Relaxed structures: SnMoO4F2

Hydrostatic pressure was applied to SnMoO4F2. The atoms and the lattice relaxed at each pressure.

SnMoO4F2 (Pmmm), at 2 GPa, relaxed in PBE (VASP):
{"group": "Pmmm", "cell": {"a": 3.829, "b": 4.114, "c": 7.807}, "sites": [["F", "1e", 0, 0.5, 0], ["F", "1g", 0, 0.5, 0.5], ["Mo", "1a", 0, 0, 0], ["O", "1b", 0.5, 0, 0], ["O", "1d", 0.5, 0, 0.5], ["O", "2q", 0, 0, 0.2317], ["Sn", "1c", 0, 0, 0.5]]}

SnMoO4F2 (Pmmm), at 4 GPa, relaxed in PBE (VASP):
{"group": "Pmmm", "cell": {"a": 3.817, "b": 4.09, "c": 7.771}, "sites": [["F", "1e", 0, 0.5, 0], ["F", "1g", 0, 0.5, 0.5], ["Mo", "1a", 0, 0, 0], ["O", "1b", 0.5, 0, 0], ["O", "1d", 0.5, 0, 0.5], ["O", "2q", 0, 0, 0.2323], ["Sn", "1c", 0, 0, 0.5]]}

SnMoO4F2 (Pmmm), at 6 GPa, relaxed in PBE (VASP):
{"group": "Pmmm", "cell": {"a": 3.805, "b": 4.067, "c": 7.739}, "sites": [["F", "1e", 0, 0.5, 0], ["F", "1g", 0, 0.5, 0.5], ["Mo", "1a", 0, 0, 0], ["O", "1b", 0.5, 0, 0], ["O", "1d", 0.5, 0, 0.5], ["O", "2q", 0, 0, 0.2328], ["Sn", "1c", 0, 0, 0.5]]}
